HgZnSi2O6 (P3m1)

This crystal was modelled from CdZnSi2O6 (P3m1; itself made from InGaO3 by substitution) by replacing Cd by Hg.

We optimised the atoms and lattice with plane-wave r2SCAN in VASP, keeping the symmetry. We then ran the hybrid HSE06 (VASP) on the result. For comparison we relaxed it with PBEsol (VASP).

Computing times, on virtual CPUs of a shared Intel Xeon server
Method | k-points | One run
r2SCAN (VASP) | 11×11×3 | 3.6 min on 2 CPUs
PBEsol (VASP) | 11×11×3 | 1.7 min on 1 CPU
OFR2 (VASP) | 11×11×3 | 85 s on 2 CPUs
mBJ (VASP) | 11×11×3 | 3.5 min on 1 CPU
B3LYP (VASP) | 6×6×2 | 6.3 min on 12 CPUs
HSE06 (VASP) | 12×12×4 | 55 min on 16 CPUs
One run is the wall time to compute the 10-atom cell from scratch, at fixed geometry with those k-points, plus any analysis of its bands, orbitals and charges, which differs between methods. HSE06 (VASP) takes its exact exchange from every second k-point along each axis.

A machine-learned potential finds that this structure, once disturbed, distorts and gains at least 404 meV per atom. Spin-orbit coupling is left out of the properties listed below, though the crystal holds Hg. Optical values are for the mean permittivity over polarisations, from direct transitions, broadened by 0.1 eV or more, and lack excitons, local fields and phonons. They have a k-mesh of their own (16×16×4), which can leave them a few per cent off. For HSE06 they come from the transitions of r2SCAN, all moved by the difference between the direct gaps, which can jump by a few tenths of an eV where that gap changes its k-point or its bands. The onset of absorption is not the band gap. In tests on known crystals, it was typically 23% too low in PBEsol and 8% too low in r2SCAN, but 9% too high with the hybrid HSE06.

Property | Method and value
Band gap (eV) | r2SCAN gives 0.20, HSE06 gives 1.09, PBEsol gives 0.00
Formation energy (eV/atom) | r2SCAN gives −1.559, PBEsol gives −1.504
Volume per atom (Å³) | r2SCAN gives 10.49, PBEsol gives 10.52
Onset of strong absorption (10 per μm), in eV | r2SCAN gives 3.03, HSE06 gives 3.76

The r2SCAN gap is so narrow that the bands may be crossed or inverted. The hybrid B3LYP in the program VASP disagrees on the band gap, giving 1.48 eV.

At 0 K, the machine-learned potential MACE-MPA-0 finds it unstable against strain.

{"space_group": "P3m1 (No. 156)", "abc_angstrom": [3.161, 3.161, 12.125], "angles": [90, 90, 120], "sites": [["O", "1c", 0.6667, 0.3333, 0.358], ["O", "1a", 0, 0, 0.9624], ["O", "1a", 0, 0, 0.6041], ["O", "1c", 0.6667, 0.3333, 0.0812], ["O", "1b", 0.3333, 0.6667, 0.2164], ["O", "1b", 0.3333, 0.6667, 0.8312], ["Si", "1c", 0.6667, 0.3333, 0.2254], ["Si", "1b", 0.3333, 0.6667, 0.9756], ["Zn", "1a", 0, 0, 0.7552], ["Hg", "1b", 0.3333, 0.6667, 0.4905]]}